Relaxed structures: CrFe2Ni9

One point defect at a time was put into CrFe2Ni9: Cr vacancy; Ni vacancy (site 3 of 4). The perfect cell has 48 atoms. Its lattice was held, and the atoms relaxed.

A neutral Cr vacancy in CrFe2Ni9 (P4/mmm), 48-atom cell, spin-polarized, relaxed in r2SCAN:
{"group": "I4/mmm", "cell": {"a": 7.052, "c": 21.121}, "sites": [["Cr", "2b", 0, 0, 0.5], ["Cr", "4c", 0, 0.5, 0], ["Fe", "4e", 0, 0, 0.1667], ["Fe", "4e", 0, 0, 0.3333], ["Fe", "8g", 0, 0.5, 0.1648], ["Ni", "8h", 0.2465, 0.2465, 0], ["Ni", "16m", 0.2495, 0.2495, 0.1671], ["Ni", "16n", 0, 0.2458, 0.0834], ["Ni", "16n", 0, 0.2501, 0.4153], ["Ni", "16n", 0, 0.2509, 0.2501]]}

A neutral Cr vacancy in CrFe2Ni9 (P4/mmm), 48-atom cell, spin-polarized, relaxed in PBEsol:
{"group": "I4/mmm", "cell": {"a": 6.974, "c": 20.974}, "sites": [["Cr", "2b", 0, 0, 0.5], ["Cr", "4c", 0, 0.5, 0], ["Fe", "4e", 0, 0, 0.1665], ["Fe", "4e", 0, 0, 0.3327], ["Fe", "8g", 0, 0.5, 0.165], ["Ni", "8h", 0.2489, 0.2489, 0], ["Ni", "16m", 0.2499, 0.2499, 0.1663], ["Ni", "16n", 0, 0.2483, 0.0822], ["Ni", "16n", 0, 0.2493, 0.4175], ["Ni", "16n", 0, 0.2506, 0.2501]]}

A neutral Ni vacancy (site 3 of 4) in CrFe2Ni9 (P4/mmm), 48-atom cell, spin-polarized, relaxed in r2SCAN:
{"group": "I4mm", "cell": {"a": 7.052, "c": 21.121}, "sites": [["Cr", "8c", 0.2496, 0.2496, 0.7495], ["Fe", "8c", 0.2439, 0.2439, 0.0831], ["Fe", "8c", 0.2498, 0.2498, 0.4173], ["Ni", "2a", 0, 0, 0.2493], ["Ni", "2a", 0, 0, 0.4178], ["Ni", "2a", 0, 0, 0.5824], ["Ni", "2a", 0, 0, 0.7495], ["Ni", "2a", 0, 0, 0.9183], ["Ni", "4b", 0, 0.5, 0.0824], ["Ni", "4b", 0, 0.5, 0.25], ["Ni", "4b", 0, 0.5, 0.4178], ["Ni", "8d", 0, 0.2489, 0.1648], ["Ni", "8d", 0, 0.2493, 0.0002], ["Ni", "8d", 0, 0.25, 0.5006], ["Ni", "8d", 0, 0.25, 0.8351], ["Ni", "8d", 0, 0.2502, 0.3349], ["Ni", "8d", 0, 0.2504, 0.6643]]}

A neutral Ni vacancy (site 3 of 4) in CrFe2Ni9 (P4/mmm), 48-atom cell, spin-polarized, relaxed in PBEsol:
{"group": "I4mm", "cell": {"a": 6.974, "c": 20.974}, "sites": [["Cr", "8c", 0.2497, 0.2497, 0.7496], ["Fe", "8c", 0.2435, 0.2435, 0.083], ["Fe", "8c", 0.2497, 0.2497, 0.4174], ["Ni", "2a", 0, 0, 0.2494], ["Ni", "2a", 0, 0, 0.4171], ["Ni", "2a", 0, 0, 0.5833], ["Ni", "2a", 0, 0, 0.7496], ["Ni", "2a", 0, 0, 0.9173], ["Ni", "4b", 0, 0.5, 0.0833], ["Ni", "4b", 0, 0.5, 0.2499], ["Ni", "4b", 0, 0.5, 0.4169], ["Ni", "8d", 0, 0.2485, 0.0004], ["Ni", "8d", 0, 0.2489, 0.1665], ["Ni", "8d", 0, 0.2499, 0.3331], ["Ni", "8d", 0, 0.25, 0.8331], ["Ni", "8d", 0, 0.2504, 0.6663], ["Ni", "8d", 0, 0.2505, 0.5006]]}
